Relaxed structures: NbWS2Se2

Biaxial strain was applied to NbWS2Se2 in the (0001) plane. Positive strain is tensile. Indices refer to the conventional cell of the ordered crystal (P-6m2). The atoms and the rest of the lattice relaxed, so that the only stress is the imposed one.

NbWS2Se2 (P-6m2), -1% biaxial strain in the (0001) plane, relaxed in PBE+D3(BJ) (VASP):
{"group": "P-6m2", "cell": {"a": 3.257, "c": 12.305}, "sites": [["Nb", "1a", 0, 0, 0], ["S", "2h", "1/3", "2/3", 0.1283], ["Se", "2g", 0, 0, 0.3622], ["W", "1d", "1/3", "2/3", 0.5]]}

NbWS2Se2 (P-6m2), +1% biaxial strain in the (0001) plane, relaxed in PBE+D3(BJ) (VASP):
{"group": "P-6m2", "cell": {"a": 3.323, "c": 12.234}, "sites": [["Nb", "1a", 0, 0, 0], ["S", "2h", "1/3", "2/3", 0.1272], ["Se", "2g", 0, 0, 0.3635], ["W", "1d", "1/3", "2/3", 0.5]]}

NbWS2Se2 (P-6m2), +2% biaxial strain in the (0001) plane, relaxed in PBE+D3(BJ) (VASP):
{"group": "P-6m2", "cell": {"a": 3.356, "c": 12.187}, "sites": [["Nb", "1a", 0, 0, 0], ["S", "2h", "1/3", "2/3", 0.1268], ["Se", "2g", 0, 0, 0.364], ["W", "1d", "1/3", "2/3", 0.5]]}

NbWS2Se2 (P-6m2), +2% biaxial strain in the (0001) plane, other dimensions held, relaxed in PBE+D3(BJ) (VASP):
{"group": "P-6m2", "cell": {"a": 3.356, "c": 12.272}, "sites": [["Nb", "1a", 0, 0, 0], ["S", "2h", "1/3", "2/3", 0.1261], ["Se", "2g", 0, 0, 0.3649], ["W", "1d", "1/3", "2/3", 0.5]]}
